Ti4TaN5 (R-3m)

This crystal was modelled from Ti4NbN5 (R-3m; itself made from TiN by substitution) by replacing Nb by Ta.

Structure relaxed by LDA in the program VASP. Relaxed separately: the machine-learned potential PET-MAD-S 1.6.

Computing times, on virtual CPUs of a shared server
Method | k-points | One run
LDA (VASP) | 11×11×11 | 2.5 min on 8 CPUs
LAK (VASP) | 11×11×11 | 10 min on 8 CPUs
PET-MAD-S 1.6 | n/a | under 1 s on 1 CPU
One run is the wall time to compute the 10-atom cell from scratch, at fixed geometry with those k-points, plus any analysis of its bands, orbitals and charges, which differs between methods.

The density of states is a broadened average over interpolated bands, and can be 20% or more from the value at the Fermi level itself.

Method | Formation energy (eV/atom) | Volume per atom (Å³) | Bulk modulus (GPa) | Density of states at E_F (states/eV per atom)
LDA | −2.021 | 9.37 | n/a | 0.38
PET-MAD-S 1.6 | −1.804 | 9.75 | 256 | n/a

It has no band gap in LDA, and the states at the Fermi level are mainly Ti d. The tight-binding model GFN1-xTB disagrees on the volume per atom, giving 8.65 Å³.

At 0 K, PET-MAD-S 1.6 finds it unstable, with imaginary vibration in a supercell of 40 atoms (down to 208i cm⁻¹).

The crystal is trigonal (R-3m). Its primitive cell in extended XYZ format, in Å:
10
Lattice="0 -2.5779 -1.4883 0 2.5779 -1.4883 12.2106 0.8593 1.4883" pbc="T T T"
N 10.901 0 0
N 8.506 0.859 -1.488
N 6.105 1.719 0
N 3.704 0 0
N 1.309 0.859 -1.488
Ti 9.698 1.719 0
Ti 7.306 0 0
Ti 4.904 0.859 -1.488
Ti 2.512 -0.859 -1.488
Ta 0 0 0